Crystal record: Ba3Mn2O7 (Imm2)

This crystal was built from Ca3Ti2O7 (Imm2) by replacing Ca by Ba, then replacing Ti by Mn.

We optimised the atoms and lattice with plane-wave r2SCAN in VASP, keeping the symmetry. We then ran the hybrid HSE06 (VASP) and MVS (VASP) on the result. For comparison we relaxed it with PBEsol (VASP).

Computing times, on virtual CPUs of a shared Intel Xeon server
Method | k-points | One run
r2SCAN (VASP) | 8×8×8 | 5.3 min on 16 CPUs
PBEsol (VASP) | 8×8×8 | 4.4 min on 12 CPUs
MVS (VASP) | 8×8×8 | 7.4 min on 8 CPUs
LAK (VASP) | 8×8×8 | 20 min on 8 CPUs
HSE06 (VASP) | 4×4×4 | 2.2 h on 16 CPUs
One run is the wall time to compute the 12-atom cell from scratch, at fixed geometry with those k-points, plus any analysis of its bands, orbitals and charges, which differs between methods. Semilocal runs correct the energies, forces and stresses of HSE06 (VASP) for a coarse k-mesh, and a single run's time leaves them out.

The formation energy's elemental references include antiferromagnetic fcc Mn. MVS is the meta-GGA “made very simple”, a forerunner of SCAN. The HSE06 k-mesh is coarse, which can put its gap about 0.05 eV off. The density of states is a broadened average over interpolated bands, and can be 20% or more from the value at the Fermi level itself. The spins were started parallel, and another order may lie lower.

The crystal is orthorhombic, Imm2 (No. 44), with a = 3.891 Å, b = 20.946 Å, c = 4.049 Å. Its sites are O 2b (0, 1/2, 0.081), 4d (0, 0.0942, 0.575), 4d (0, 0.3161, 0.087), 4d (0, 0.4054, 0.562); Ba 2a (0, 0, 0.093), 4d (0, 0.1828, 0.092); Mn 4d (0, 0.4059, 0.114).

Property | Method and value
Band gap (eV) | r2SCAN gives 0.40, HSE06 gives 1.28, PBEsol gives 0.00, MVS gives 0.00
Formation energy (eV/atom) | r2SCAN gives −2.628, PBEsol gives −2.415
Spin moment per atom (μB) | r2SCAN gives 0.50, HSE06 gives 0.50, PBEsol gives 0.50, MVS gives 0.50
Volume per atom (Å³) | r2SCAN gives 13.75, PBEsol gives 13.36
Density of states within 0.4 eV of E_F (states/eV per atom) | PBEsol gives 0.21, MVS gives 0.25

In r2SCAN the valence edge is mainly O p and Mn d; the conduction edge is mainly Mn d and O p.

The machine-learned potential SevenNet-l3i5 relaxes the crystal into a higher symmetry, or very nearly so.